Relaxed structures: CdSn7O8

In CdSn7O8, one Sn atom in 14 (site 1 of 7) was replaced by Li, Sb or Au. All runs used one cell of 32 atoms, in which the atoms and the lattice relaxed.

CdSn7O8 (P4mm), relaxed in r2SCAN+D3(BJ):
{"group": "P4mm", "cell": {"a": 3.804, "c": 18.856}, "sites": [["Cd", "1b", 0.5, 0.5, 0.5557], ["O", "2c", 0, 0.5, 0.0002], ["O", "2c", 0, 0.5, 0.2512], ["O", "2c", 0, 0.5, 0.4977], ["O", "2c", 0, 0.5, 0.7474], ["Sn", "1a", 0, 0, 0.1931], ["Sn", "1a", 0, 0, 0.444], ["Sn", "1a", 0, 0, 0.687], ["Sn", "1a", 0, 0, 0.941], ["Sn", "1b", 0.5, 0.5, 0.0623], ["Sn", "1b", 0.5, 0.5, 0.3148], ["Sn", "1b", 0.5, 0.5, 0.8093]]}

CdSn7O8 (P4mm), relaxed in rVV10:
{"group": "P4mm", "cell": {"a": 3.93, "c": 19.396}, "sites": [["Cd", "1b", 0.5, 0.5, 0.554], ["O", "2c", 0, 0.5, 0.2507], ["O", "2c", 0, 0.5, 0.5024], ["O", "2c", 0, 0.5, 0.7466], ["O", "2c", 0, 0.5, 0.9986], ["Sn", "1a", 0, 0, 0.1931], ["Sn", "1a", 0, 0, 0.4474], ["Sn", "1a", 0, 0, 0.6885], ["Sn", "1a", 0, 0, 0.9409], ["Sn", "1b", 0.5, 0.5, 0.0596], ["Sn", "1b", 0.5, 0.5, 0.312], ["Sn", "1b", 0.5, 0.5, 0.8078]]}

CdSn7O8 (P4mm), relaxed in r2SCAN+rVV10:
{"group": "P4mm", "cell": {"a": 3.797, "c": 18.786}, "sites": [["Cd", "1a", 0, 0, 0.5567], ["O", "2c", 0, 0.5, 0.252], ["O", "2c", 0, 0.5, 0.4975], ["O", "2c", 0, 0.5, 0.747], ["O", "2c", 0, 0.5, 0.9999], ["Sn", "1a", 0, 0, 0.0622], ["Sn", "1a", 0, 0, 0.3159], ["Sn", "1a", 0, 0, 0.809], ["Sn", "1b", 0.5, 0.5, 0.1935], ["Sn", "1b", 0.5, 0.5, 0.4439], ["Sn", "1b", 0.5, 0.5, 0.6859], ["Sn", "1b", 0.5, 0.5, 0.9401]]}

CdSn7O8 (P4mm), relaxed in HSE06+D3(BJ):
{"group": "P4mm", "cell": {"a": 3.761, "c": 18.464}, "sites": [["Cd", "1b", 0.5, 0.5, 0.5571], ["O", "2c", 0, 0.5, 0.0004], ["O", "2c", 0, 0.5, 0.2517], ["O", "2c", 0, 0.5, 0.496], ["O", "2c", 0, 0.5, 0.7476], ["Sn", "1a", 0, 0, 0.1924], ["Sn", "1a", 0, 0, 0.442], ["Sn", "1a", 0, 0, 0.6856], ["Sn", "1a", 0, 0, 0.9398], ["Sn", "1b", 0.5, 0.5, 0.0639], ["Sn", "1b", 0.5, 0.5, 0.3171], ["Sn", "1b", 0.5, 0.5, 0.8108]]}

Li substituting for Sn (site 1 of 7) in CdSn7O8 (P4mm), 1 in 14, relaxed in r2SCAN+D3(BJ):
{"group": "I4mm", "cell": {"a": 5.373, "c": 37.301}, "sites": [["Cd", "2a", 0, 0, 0.2781], ["Cd", "2a", 0, 0, 0.7781], ["Li", "2a", 0, 0, 0.0131], ["O", "8c", 0.2455, 0.2455, 0.4997], ["O", "8c", 0.2493, 0.2493, 0.1252], ["O", "8c", 0.2499, 0.2499, 0.8755], ["O", "8c", 0.25, 0.25, 0.2494], ["Sn", "2a", 0, 0, 0.1567], ["Sn", "2a", 0, 0, 0.4089], ["Sn", "2a", 0, 0, 0.5285], ["Sn", "2a", 0, 0, 0.6563], ["Sn", "2a", 0, 0, 0.9087], ["Sn", "4b", 0, 0.5, 0.0947], ["Sn", "4b", 0, 0.5, 0.2219], ["Sn", "4b", 0, 0.5, 0.3467], ["Sn", "4b", 0, 0.5, 0.4728]]}

Li substituting for Sn (site 1 of 7) in CdSn7O8 (P4mm), 1 in 14, relaxed in rVV10:
{"group": "I4mm", "cell": {"a": 5.525, "c": 38.312}, "sites": [["Cd", "2a", 0, 0, 0.2782], ["Cd", "2a", 0, 0, 0.7782], ["Li", "2a", 0, 0, 0.0124], ["O", "8c", 0.2459, 0.2459, 0.5003], ["O", "8c", 0.2494, 0.2494, 0.1248], ["O", "8c", 0.25, 0.25, 0.2512], ["O", "8c", 0.25, 0.25, 0.3747], ["Sn", "2a", 0, 0, 0.1559], ["Sn", "2a", 0, 0, 0.4069], ["Sn", "2a", 0, 0, 0.5278], ["Sn", "2a", 0, 0, 0.6555], ["Sn", "2a", 0, 0, 0.9067], ["Sn", "4b", 0, 0.5, 0.0948], ["Sn", "4b", 0, 0.5, 0.2235], ["Sn", "4b", 0, 0.5, 0.3457], ["Sn", "4b", 0, 0.5, 0.4732]]}

Li substituting for Sn (site 1 of 7) in CdSn7O8 (P4mm), 1 in 14, relaxed in r2SCAN+rVV10:
{"group": "I4mm", "cell": {"a": 5.361, "c": 37.147}, "sites": [["Cd", "2a", 0, 0, 0.2789], ["Cd", "2a", 0, 0, 0.7789], ["Li", "2a", 0, 0, 0.0133], ["O", "8c", 0.2455, 0.2455, 0.4997], ["O", "8c", 0.2494, 0.2494, 0.1255], ["O", "8c", 0.2499, 0.2499, 0.8751], ["O", "8c", 0.25, 0.25, 0.2495], ["Sn", "2a", 0, 0, 0.1572], ["Sn", "2a", 0, 0, 0.4086], ["Sn", "2a", 0, 0, 0.5286], ["Sn", "2a", 0, 0, 0.6568], ["Sn", "2a", 0, 0, 0.9083], ["Sn", "4b", 0, 0.5, 0.0948], ["Sn", "4b", 0, 0.5, 0.222], ["Sn", "4b", 0, 0.5, 0.346], ["Sn", "4b", 0, 0.5, 0.4726]]}

Li substituting for Sn (site 1 of 7) in CdSn7O8 (P4mm), 1 in 14, relaxed in HSE06+D3(BJ):
{"group": "I4mm", "cell": {"a": 5.324, "c": 36.452}, "sites": [["Cd", "2a", 0, 0, 0.2785], ["Cd", "2a", 0, 0, 0.7785], ["Li", "2a", 0, 0, 0.0136], ["O", "8c", 0.2458, 0.2458, 0.5001], ["O", "8c", 0.2491, 0.2491, 0.1252], ["O", "8c", 0.2499, 0.2499, 0.8754], ["O", "8c", 0.25, 0.25, 0.7489], ["Sn", "2a", 0, 0, 0.1572], ["Sn", "2a", 0, 0, 0.4101], ["Sn", "2a", 0, 0, 0.5298], ["Sn", "2a", 0, 0, 0.6567], ["Sn", "2a", 0, 0, 0.9098], ["Sn", "4b", 0, 0.5, 0.0937], ["Sn", "4b", 0, 0.5, 0.2209], ["Sn", "4b", 0, 0.5, 0.3464], ["Sn", "4b", 0, 0.5, 0.4728]]}

Sb substituting for Sn (site 1 of 7) in CdSn7O8 (P4mm), 1 in 14, relaxed in r2SCAN+D3(BJ):
{"group": "I4mm", "cell": {"a": 5.379, "c": 37.365}, "sites": [["Cd", "2a", 0, 0, 0.2786], ["Cd", "2a", 0, 0, 0.7787], ["O", "8c", 0.2448, 0.2448, 0.0005], ["O", "8c", 0.2498, 0.2498, 0.1235], ["O", "8c", 0.2499, 0.2499, 0.3757], ["O", "8c", 0.25, 0.25, 0.7491], ["Sb", "2a", 0, 0, 0.0281], ["Sn", "2a", 0, 0, 0.157], ["Sn", "2a", 0, 0, 0.4062], ["Sn", "2a", 0, 0, 0.5335], ["Sn", "2a", 0, 0, 0.6569], ["Sn", "2a", 0, 0, 0.9061], ["Sn", "4b", 0, 0.5, 0.0954], ["Sn", "4b", 0, 0.5, 0.2222], ["Sn", "4b", 0, 0.5, 0.3443], ["Sn", "4b", 0, 0.5, 0.4681]]}

Sb substituting for Sn (site 1 of 7) in CdSn7O8 (P4mm), 1 in 14, relaxed in rVV10:
{"group": "I4mm", "cell": {"a": 5.525, "c": 38.255}, "sites": [["Cd", "2a", 0, 0, 0.2788], ["Cd", "2a", 0, 0, 0.7789], ["O", "8c", 0.2444, 0.2444, 0.0005], ["O", "8c", 0.2499, 0.2499, 0.3746], ["O", "8c", 0.2499, 0.2499, 0.1241], ["O", "8c", 0.25, 0.25, 0.7504], ["Sb", "2a", 0, 0, 0.0276], ["Sn", "2a", 0, 0, 0.1568], ["Sn", "2a", 0, 0, 0.4043], ["Sn", "2a", 0, 0, 0.533], ["Sn", "2a", 0, 0, 0.6568], ["Sn", "2a", 0, 0, 0.9043], ["Sn", "4b", 0, 0.5, 0.0958], ["Sn", "4b", 0, 0.5, 0.2235], ["Sn", "4b", 0, 0.5, 0.3431], ["Sn", "4b", 0, 0.5, 0.4683]]}

Sb substituting for Sn (site 1 of 7) in CdSn7O8 (P4mm), 1 in 14, relaxed in r2SCAN+rVV10:
{"group": "I4mm", "cell": {"a": 5.37, "c": 37.194}, "sites": [["Cd", "2a", 0, 0, 0.2792], ["Cd", "2a", 0, 0, 0.7792], ["O", "8c", 0.2449, 0.2449, 0.0005], ["O", "8c", 0.2498, 0.2498, 0.1239], ["O", "8c", 0.2499, 0.2499, 0.3753], ["O", "8c", 0.25, 0.25, 0.749], ["Sb", "2a", 0, 0, 0.0282], ["Sn", "2a", 0, 0, 0.1576], ["Sn", "2a", 0, 0, 0.4058], ["Sn", "2a", 0, 0, 0.5336], ["Sn", "2a", 0, 0, 0.6576], ["Sn", "2a", 0, 0, 0.9057], ["Sn", "4b", 0, 0.5, 0.0956], ["Sn", "4b", 0, 0.5, 0.2222], ["Sn", "4b", 0, 0.5, 0.3435], ["Sn", "4b", 0, 0.5, 0.4678]]}

Sb substituting for Sn (site 1 of 7) in CdSn7O8 (P4mm), 1 in 14, relaxed in HSE06+D3(BJ):
{"group": "I4mm", "cell": {"a": 5.333, "c": 36.722}, "sites": [["Cd", "2a", 0, 0, 0.2786], ["Cd", "2a", 0, 0, 0.7787], ["O", "8c", 0.2446, 0.2446, 0.0007], ["O", "8c", 0.2497, 0.2497, 0.1233], ["O", "8c", 0.2499, 0.2499, 0.376], ["O", "8c", 0.25, 0.25, 0.7484], ["Sb", "2a", 0, 0, 0.0287], ["Sn", "2a", 0, 0, 0.1575], ["Sn", "2a", 0, 0, 0.4071], ["Sn", "2a", 0, 0, 0.5344], ["Sn", "2a", 0, 0, 0.6575], ["Sn", "2a", 0, 0, 0.907], ["Sn", "4b", 0, 0.5, 0.0949], ["Sn", "4b", 0, 0.5, 0.2212], ["Sn", "4b", 0, 0.5, 0.3442], ["Sn", "4b", 0, 0.5, 0.468]]}

Au substituting for Sn (site 1 of 7) in CdSn7O8 (P4mm), 1 in 14, relaxed in r2SCAN+D3(BJ) (doubtful: the cells may differ in a second way, such as a distortion that only some of them made, so their differences needn't come from the stated change):
32
Lattice="-3.9328 3.6668 0.1835 -3.9328 -3.6668 -0.1835 3.9328 0.8761 18.984" pbc="T T T"
O -6.845 0.22 0.098
O -3 0.22 0.098
Sn -4.922 0.176 1.005
Au -0.989 0.14 1.61
Sn -4.922 -1.848 3.476
Sn -4.922 1.942 3.671
O -2.957 -1.832 4.417
O -2.954 1.835 4.601
O -4.922 -0.003 4.657
O -0.989 -0.018 4.851
Sn -2.987 -0.066 5.872
Sn -2.924 3.6 6.055
Sn -0.989 -2.021 8.219
Sn -0.989 1.636 8.403
O -2.956 -2.071 9.117
O -2.956 1.596 9.301
O -4.922 -0.248 9.406
O -0.989 -0.249 9.428
Cd -2.96 -0.298 10.425
Cd 0.982 -0.298 10.425
Sn -2.957 -0.444 13.209
Sn 0.978 -0.444 13.209
O -0.989 -0.494 14.152
O -0.989 3.179 14.339
O -2.954 1.336 14.371
O 0.976 1.336 14.371
Sn -0.989 -2.391 15.405
Sn -0.989 1.274 15.59
Sn 0.976 -0.682 17.885
Sn 0.979 2.985 18.068
O -0.989 -0.659 18.784
O -0.989 2.873 18.955

Au substituting for Sn (site 1 of 7) in CdSn7O8 (P4mm), 1 in 14, relaxed in rVV10 (doubtful: the cells may differ in a second way, such as a distortion that only some of them made, so their differences needn't come from the stated change):
32
Lattice="-4.0577 3.7456 0.1882 -4.0577 -3.7456 -0.1882 4.0577 0.8969 19.4318" pbc="T T T"
O -7.037 0.229 0.127
O -3.12 0.229 0.127
Sn -5.078 0.181 1.038
Au -1.021 0.151 1.598
Sn -5.078 -1.898 3.546
Sn -5.078 1.989 3.741
O -3.049 -1.875 4.493
O -3.05 1.871 4.681
O -5.078 -0.013 4.759
O -1.021 -0.02 4.953
Sn -3.088 -0.072 5.97
Sn -3.011 3.674 6.158
Sn -1.021 -2.065 8.444
Sn -1.021 1.673 8.632
O -3.05 -2.114 9.341
O -3.05 1.631 9.529
O -5.078 -0.255 9.686
O -1.021 -0.255 9.702
Cd -3.053 -0.303 10.652
Cd 1.011 -0.303 10.652
Sn -3.05 -0.451 13.507
Sn 1.009 -0.451 13.507
O -1.021 -0.501 14.471
O -3.049 1.366 14.72
O 1.007 1.366 14.72
O -1.021 3.247 14.663
Sn -1.021 -2.44 15.724
Sn -1.021 1.305 15.913
Sn 1.009 -0.689 18.332
Sn 1.007 3.056 18.52
O -1.021 -0.7 19.269
O -1.021 2.974 19.46

Au substituting for Sn (site 1 of 7) in CdSn7O8 (P4mm), 1 in 14, relaxed in r2SCAN+rVV10 (doubtful: the cells may differ in a second way, such as a distortion that only some of them made, so their differences needn't come from the stated change):
32
Lattice="-3.9267 3.6662 0.1846 -3.9267 -3.6662 -0.1846 3.9267 0.8824 18.9681" pbc="T T T"
O -6.836 0.221 0.095
O -2.994 0.221 0.095
Sn -4.915 0.175 1.007
Au -0.988 0.147 1.606
Sn -4.915 -1.846 3.473
Sn -4.915 1.944 3.665
O -2.952 -1.83 4.413
O -2.951 1.836 4.598
O -4.915 -0.003 4.651
O -0.988 -0.015 4.847
Sn -2.983 -0.066 5.869
Sn -2.92 3.6 6.054
Sn -0.988 -2.017 8.207
Sn -0.988 1.64 8.391
O -2.951 -2.067 9.107
O -2.951 1.599 9.292
O -4.915 -0.244 9.392
O -0.988 -0.245 9.413
Cd -2.955 -0.295 10.417
Cd 0.98 -0.295 10.417
Sn -2.952 -0.439 13.201
Sn 0.976 -0.439 13.201
O -0.988 -0.489 14.145
O -0.988 3.181 14.333
O -2.951 1.34 14.363
O 0.975 1.34 14.363
Sn -0.988 -2.388 15.398
Sn -0.988 1.278 15.584
Sn 0.975 -0.674 17.866
Sn 0.976 2.992 18.05
O -0.988 -0.653 18.767
O -0.988 2.88 18.941

Au substituting for Sn (site 1 of 7) in CdSn7O8 (P4mm), 1 in 14, relaxed in HSE06+D3(BJ) (doubtful: the cells may differ in a second way, such as a distortion that only some of them made, so their differences needn't come from the stated change):
32
Lattice="-3.9162 3.6227 0.1831 -3.9162 -3.6227 -0.1831 3.9162 0.875 18.7567" pbc="T T T"
O -6.83 0.219 0.102
O -2.973 0.219 0.102
Sn -4.901 0.174 0.993
Au -0.985 0.145 1.59
Sn -4.901 -1.819 3.454
Sn -4.901 1.915 3.644
O -2.944 -1.81 4.372
O -4.901 -0.004 4.613
O -2.943 1.813 4.555
O -0.985 -0.017 4.82
Sn -2.969 -0.067 5.84
Sn -2.918 3.556 6.023
Sn -0.985 -1.991 8.097
Sn -0.985 1.62 8.279
O -2.943 -2.041 8.981
O -2.943 1.582 9.164
O -4.901 -0.241 9.284
O -0.985 -0.242 9.308
Cd -2.948 -0.292 10.301
Cd 0.978 -0.292 10.301
Sn -2.944 -0.43 13.054
Sn 0.973 -0.43 13.054
O -0.985 -0.479 13.977
O -2.944 1.327 14.208
O 0.973 1.327 14.208
O -0.985 3.148 14.163
Sn -0.985 -2.357 15.246
Sn -0.985 1.266 15.43
Sn 0.973 -0.661 17.649
Sn 0.973 2.962 17.832
O -0.985 -0.617 18.514
O -0.985 2.83 18.687
